Orthorhombic BaV2Ta2O9 from first principles

The starting structure is that of SrBi2Ta2O9 (Cmc21), with Bi replaced by V, and Sr replaced by Ba.

VASP relaxed the atoms and the lattice in PBE+U, with PBE PAW potentials (O, V_pv, Ba_sv_GW, Ta_pv), a 520 eV cutoff, Gaussian smearing of 0.05 eV, U = 3.25 eV on V d and 4×4×4 k-points along the computed cell's own vectors. r2SCAN was run once at that geometry, with no U, from the same starting spins. The spins are collinear and spin–orbit coupling is left out, so no moment has an orbital part. An atom's moment is the part within a sphere round it, so the atoms' moments needn't add up to the cell's. In a test, such moments on V to Ni lay typically 0.2 to 0.4 μB from measured ordered moments. In a test, a search of spin orders like the one below ended with antiparallel spins for three in four known antiferromagnets, and with parallel ones for seven in eight ferromagnets.

Computing times, on virtual CPUs of a shared server
Method | k-points | Work | Runs | Total CPU time
PBE+U (VASP) | 4×4×4 | 1 cell of 28 atoms, relaxed | 6 | 9.9 h
r2SCAN (VASP) | 4×4×4 | 1 cell of 28 atoms, fixed geometry | 1 | 2.2 h
A total includes any relaxation, mostly from another method's geometry, and further runs for band edges, spin states, other properties or references, whose cells and meshes can differ.

The atoms moved far, or the cell changed much in shape, as it relaxed. So its bonds may not be those of the starting structure. The PBE+U formation energy is against the pure elements, each relaxed by the same method but with no U on V. It includes the fitted corrections of Wang et al. (2021) that the Materials Project uses: −0.687 eV for each O and −1.700 eV for each V. In a test on known compounds, such values lay typically 0.05 eV per atom from measured enthalpies, and over 0.18 in one case of ten. It doesn't show whether the crystal is stable against other compounds.

The crystal is orthorhombic, Cmc21 (No. 36), with a = 25.138 Å, b = 5.657 Å, c = 5.565 Å. These and the sites are of the conventional cell, and the computed one has 28 atoms.

Element | Site | Position | Spin moment in PBE+U (μB) | Spin moment in r2SCAN (μB)
O | 8b | 0.0867, 0.4981, 0.3131 | 0.00 | 0.00
O | 8b | 0.0724, 0.0016, 0.8125 | 0.00 | 0.00
O | 8b | 0.2606, 0.3387, 0.1553 | −0.05 | −0.07
O | 4a | 0, 0.2748, 0.0631 | 0.00 | 0.00
O | 8b | 0.1601, 0.1551, 0.0698 | −0.02 | −0.02
V | 8b | 0.2127, 0.1074, 0.3284 | 1.92 | 1.90
Ba | 4a | 0, 0.7458, 0.0601 | 0.00 | 0.00
Ta | 8b | 0.0866, 0.2451, 0.0578 | 0.02 | 0.02

Net spin moment of the 28-atom cell: PBE+U gives 8.00 μB, r2SCAN gives 8.01 μB
Formation energy: PBE+U gives −3.010 eV/atom
Volume: PBE+U gives 14.13 Å³ per atom

In PBE+U the state given has parallel spins, and a gap at the computed k-points. Its spins started with sizes of 3 μB on V. The crystal was first relaxed from a start with parallel spins, and two other patterns of signs were then tried at that geometry. The first state is the one given. The nearest other had antiparallel spins that cancel, and lay 10 meV per atom of V above it. An order that wasn't tried may lie lower. The relaxation kept the symmetry of the atoms and their starting spins. Any distortions of under 0.02 Å were then averaged out.